Relaxed structures: Hf2ZrO6

In Hf2ZrO6, every Zr atom was replaced by Ti, Ge, Nb or Sn. Each began in the structure of Hf2ZrO6, and the atoms and the lattice relaxed within its symmetry.

Hf2TiO6 (P-3m1), unstable to distortion according to a learned potential, relaxed in PBE (VASP):
{"group": "P-3m1", "cell": {"a": 3.552, "c": 8.573}, "sites": [["Hf", "2d", "1/3", "2/3", 0.3255], ["O", "2c", 0, 0, 0.2392], ["O", "2d", "1/3", "2/3", 0.0737], ["O", "2d", "1/3", "2/3", 0.5871], ["Ti", "1a", 0, 0, 0]]}

Hf2GeO6 (P-3m1), unstable to distortion according to a learned potential, relaxed in PBE (VASP):
{"group": "P-3m1", "cell": {"a": 3.536, "c": 8.667}, "sites": [["Ge", "1a", 0, 0, 0], ["Hf", "2d", "1/3", "2/3", 0.3254], ["O", "2c", 0, 0, 0.2363], ["O", "2d", "1/3", "2/3", 0.074], ["O", "2d", "1/3", "2/3", 0.5868]]}

Hf2NbO6 (P-3m1), unstable to distortion according to a learned potential, relaxed in PBE (VASP):
{"group": "P-3m1", "cell": {"a": 3.562, "c": 8.796}, "sites": [["Hf", "2d", "1/3", "2/3", 0.332], ["Nb", "1a", 0, 0, 0], ["O", "2c", 0, 0, 0.2478], ["O", "2d", "1/3", "2/3", 0.0807], ["O", "2d", "1/3", "2/3", 0.5831]]}

Hf2SnO6 (P-3m1), unstable to distortion according to a learned potential, relaxed in PBE (VASP):
{"group": "P-3m1", "cell": {"a": 3.566, "c": 9.038}, "sites": [["Hf", "2d", "1/3", "2/3", 0.337], ["O", "2c", 0, 0, 0.254], ["O", "2d", "1/3", "2/3", 0.0868], ["O", "2d", "1/3", "2/3", 0.5803], ["Sn", "1a", 0, 0, 0]]}

Hf2GeO6 (P-3m1), held on the lattice of Hf2ZrO6, relaxed in PBE (VASP):
{"group": "P-3m1", "cell": {"a": 3.597, "c": 8.813}, "sites": [["Ge", "1a", 0, 0, 0], ["Hf", "2d", "1/3", "2/3", 0.3256], ["O", "2c", 0, 0, 0.2375], ["O", "2d", "1/3", "2/3", 0.0755], ["O", "2d", "1/3", "2/3", 0.5875]]}
